Relaxed structures: LaAlO3

In LaAlO3, one La atom in 8 was replaced by K or W. All runs used one cell of 40 atoms, in which the atoms and the lattice relaxed.

K substituting for La in LaAlO3 (R-3c), 1 in 8, relaxed in PBEsol:
{"group": "R32", "cell": {"a": 10.687, "c": 13.075}, "sites": [["Al", "6c", 0, 0, 0.2482], ["Al", "18f", 0.0024, 0.501, 0.7494], ["K", "3a", 0, 0, 0], ["La", "3b", 0, 0, 0.5], ["La", "9d", 0, 0.5008, 0], ["La", "9e", 0, 0.4999, 0.5], ["O", "9d", 0, 0.2615, 0], ["O", "9d", 0, 0.7464, 0], ["O", "9e", 0, 0.2429, 0.5], ["O", "9e", 0, 0.7459, 0.5], ["O", "18f", 0.0779, 0.9123, 0.6657], ["O", "18f", 0.08, 0.1717, 0.1717]]}

W substituting for La in LaAlO3 (R-3c), 1 in 8, spin-polarized, relaxed in PBEsol:
{"group": "R3", "cell": {"a": 10.691, "c": 13.093}, "sites": [["Al", "3a", 0, 0, 0.5001], ["Al", "3a", 0, 0, 0.9917], ["Al", "9b", 0.0068, 0.5019, 0.0012], ["Al", "9b", 0.1668, 0.3358, 0.8359], ["La", "3a", 0, 0, 0.7483], ["La", "9b", 0.0052, 0.5006, 0.2516], ["La", "9b", 0.1725, 0.3458, 0.0831], ["O", "9b", 0.0035, 0.7953, 0.2479], ["O", "9b", 0.0051, 0.7277, 0.7478], ["O", "9b", 0.0568, 0.8885, 0.9174], ["O", "9b", 0.0583, 0.3873, 0.9222], ["O", "9b", 0.0717, 0.1738, 0.4283], ["O", "9b", 0.1033, 0.4366, 0.42], ["O", "9b", 0.1595, 0.0498, 0.0876], ["O", "9b", 0.1688, 0.102, 0.5875], ["W", "3a", 0, 0, 0.1983]]}
